Relaxed structures: CTe2

In CTe2, every Te atom was replaced by S or Se. Each began in the structure of CTe2, and the atoms and the lattice relaxed within its symmetry.

CTe2 (Pnma), relaxed in HSE06+D3 (VASP):
{"group": "Pnma", "cell": {"a": 9.347, "b": 7.52, "c": 6.495}, "sites": [["C", "4c", 0.1378, 0.25, 0.498], ["Te", "4c", 0.0158, 0.25, 0.7316], ["Te", "4c", 0.239, 0.75, 0.7657]]}

CTe2 (Pnma), relaxed in r2SCAN+D3(BJ) (our DFT code):
{"group": "Pnma", "cell": {"a": 9.049, "b": 7.19, "c": 6.426}, "sites": [["C", "4c", 0.135, 0.25, 0.4973], ["Te", "4c", 0.0098, 0.25, 0.7359], ["Te", "4c", 0.2377, 0.75, 0.7608]]}

CTe2 (Pnma), relaxed in BEEF-vdW (VASP):
{"group": "Pnma", "cell": {"a": 9.888, "b": 8.081, "c": 6.935}, "sites": [["C", "4c", 0.1366, 0.25, 0.5005], ["Te", "4c", 0.0162, 0.25, 0.7183], ["Te", "4c", 0.2426, 0.75, 0.783]]}

CTe2 (Pnma), relaxed in LDA (CP2K):
{"group": "Pnma", "cell": {"a": 8.7, "b": 6.869, "c": 6.183}, "sites": [["C", "4c", 0.1381, 0.25, 0.4967], ["Te", "4c", 0.0099, 0.25, 0.7476], ["Te", "4c", 0.2296, 0.75, 0.7505]]}

CS2 (Pnma), relaxed in BEEF-vdW (VASP):
{"group": "Pnma", "cell": {"a": 8.93, "b": 7.095, "c": 6.023}, "sites": [["C", "4c", 0.1331, 0.25, 0.5035], ["S", "4c", 0.0283, 0.25, 0.7096], ["S", "4c", 0.238, 0.25, 0.2976]]}

CSe2 (Pnma), relaxed in BEEF-vdW (VASP):
{"group": "Pnma", "cell": {"a": 9.375, "b": 7.519, "c": 6.39}, "sites": [["C", "4c", 0.1334, 0.25, 0.5028], ["Se", "4c", 0.0214, 0.25, 0.7138], ["Se", "4c", 0.2456, 0.25, 0.2918]]}

CSe2 (Pnma), relaxed in LDA (CP2K):
{"group": "Pnma", "cell": {"a": 8.358, "b": 6.475, "c": 5.65}, "sites": [["C", "4c", 0.1343, 0.25, 0.4982], ["Se", "4c", 0.0126, 0.25, 0.7381], ["Se", "4c", 0.2426, 0.75, 0.7601]]}
